Crystal record: La2Rh (R-3m)

The starting structure is a calculated one from the Alexandria database (agm005540630).

Method
Structure relaxed by r2SCAN in our DFT code. Relaxed separately: PBEsol (our DFT code).

Computing times, on virtual CPUs of a shared AMD EPYC server
Method | k-points | One run
r2SCAN (our DFT code) | 10×10×10 | 34 s on 1 CPU
r2SCAN (VASP) | 10×10×10 | not given
PBEsol (our DFT code) | 10×10×10 | 22 s on 1 CPU
revTPSS (VASP) | 10×10×10 | not given
HSE06 (our DFT code) | 8×8×8 | 34 s on 4 CPUs
HSEsol (our DFT code) | 8×8×8 | 35 s on 4 CPUs
One run is the wall time to compute the 3-atom cell from scratch, at fixed geometry with those k-points, plus any analysis of its bands, orbitals and charges, which differs between methods.

The plasma energy is the unscreened one, from the bands' slopes on the Fermi surface, which was sampled on a fine grid of its own, and not on the k-mesh. It is not the plasmon's energy, which is shifted by transitions between bands. Among metals that have been measured, Drude fits to optical data mostly come within 10% of such values for simple and noble metals. They are up to about 40% lower for transition metals and their compounds, and lower still for strongly correlated ones. The mean over directions is a root mean square. The product ρλ of resistivity and mean free path follows from the Fermi surface alone, which was sampled on a fine grid of its own, and not on the k-mesh. It assumes one mean free path λ for all electrons, and gives neither ρ nor λ by itself. The smaller it is, the less resistivity a thin film's or wire's surfaces add. As a guide to real films it is rough: among metals that have been measured, fits to resistivity against thickness match it for some, and are larger for most, at times tenfold. The mean over directions is a harmonic one.

Properties
Method | Formation energy (eV/atom) | Volume per atom (Å³) | Drude plasma energy (mean over directions), in eV | Resistivity times mean free path, ρλ (mean over directions), in 10⁻¹⁶ Ω m²
r2SCAN | −0.602 | 32.12 | 3.90 | 13.7
PBEsol | −0.485 | 29.37 | 4.29 | 12.2

It has no band gap in r2SCAN. It has none in HSE06 or HSEsol either.

Stability
At 0 K, the machine-learned potential PET-OMat-S finds no imaginary vibration in a supercell of 24 atoms.

Structure
The crystal is trigonal (R-3m). Its primitive cell in extended XYZ format, in Å:
3
Lattice="-2.1261 3.6826 0 2.1261 3.6826 0 -2.1261 -1.2275 -6.1527" pbc="T T T"
Rh 0 0 0
La 0 2.455 -1.495
La -2.126 3.683 -4.658